Relaxed structures: NiAg3In8

A uniaxial stress strained NiAg3In8 along [001]. Positive strain is tensile. Indices refer to the conventional cell of the ordered crystal (C2). On the tetragonal axes of the simpler crystal in which Ni and Ag aren't told apart, [001] is of the type <101>. The atoms and the rest of the lattice relaxed, so that the only stress is the imposed one.

NiAg3In8 (C2), -1% uniaxial strain along [001], relaxed in PBEsol (VASP):
{"group": "C2", "cell": {"a": 8.749, "b": 6.775, "c": 8.584, "beta": 102.08}, "sites": [["Ag", "2b", 0, 0.6323, 0.5], ["Ag", "4c", 0.249, 0.1265, 0.2455], ["In", "4c", 0.0428, 0.4565, 0.1907], ["In", "4c", 0.048, 0.9764, 0.7188], ["In", "4c", 0.2009, 0.2783, 0.5481], ["In", "4c", 0.2028, 0.7852, 0.0479], ["Ni", "2a", 0, 0.122, 0]]}

NiAg3In8 (C2), -0.5% uniaxial strain along [001], relaxed in PBEsol (VASP):
{"group": "C2", "cell": {"a": 8.739, "b": 6.757, "c": 8.628, "beta": 102.21}, "sites": [["Ag", "2b", 0, 0.6334, 0.5], ["Ag", "4c", 0.2492, 0.1257, 0.2456], ["In", "4c", 0.0433, 0.4572, 0.1909], ["In", "4c", 0.0481, 0.9766, 0.7197], ["In", "4c", 0.2003, 0.2776, 0.5474], ["In", "4c", 0.2032, 0.785, 0.0472], ["Ni", "2a", 0, 0.1223, 0]]}

NiAg3In8 (C2), +0.5% uniaxial strain along [001], relaxed in PBEsol (VASP):
{"group": "C2", "cell": {"a": 8.712, "b": 6.731, "c": 8.714, "beta": 102.41}, "sites": [["Ag", "2b", 0, 0.6345, 0.5], ["Ag", "4c", 0.2497, 0.1246, 0.2457], ["In", "4c", 0.044, 0.4583, 0.191], ["In", "4c", 0.0484, 0.9769, 0.7212], ["In", "4c", 0.1996, 0.2766, 0.5463], ["In", "4c", 0.2035, 0.785, 0.0458], ["Ni", "2a", 0, 0.1227, 0]]}

NiAg3In8 (C2), +1% uniaxial strain along [001], relaxed in PBEsol (VASP):
{"group": "C2", "cell": {"a": 8.696, "b": 6.721, "c": 8.758, "beta": 102.44}, "sites": [["Ag", "2b", 0, 0.6352, 0.5], ["Ag", "4c", 0.2499, 0.124, 0.2459], ["In", "4c", 0.0445, 0.4588, 0.191], ["In", "4c", 0.0486, 0.9769, 0.722], ["In", "4c", 0.1991, 0.276, 0.5458], ["In", "4c", 0.2038, 0.7853, 0.0452], ["Ni", "2a", 0, 0.1229, 0]]}

NiAg3In8 (C2), +1% uniaxial strain along [001], other dimensions held, relaxed in PBEsol (VASP):
{"group": "C2", "cell": {"a": 8.728, "b": 6.743, "c": 8.758, "beta": 102.43}, "sites": [["Ag", "2b", 0, 0.635, 0.5], ["Ag", "4c", 0.25, 0.6244, 0.7543], ["In", "4c", 0.0442, 0.4581, 0.1909], ["In", "4c", 0.0483, 0.977, 0.7218], ["In", "4c", 0.1993, 0.2765, 0.5459], ["In", "4c", 0.2037, 0.7851, 0.0456], ["Ni", "2a", 0, 0.1226, 0]]}
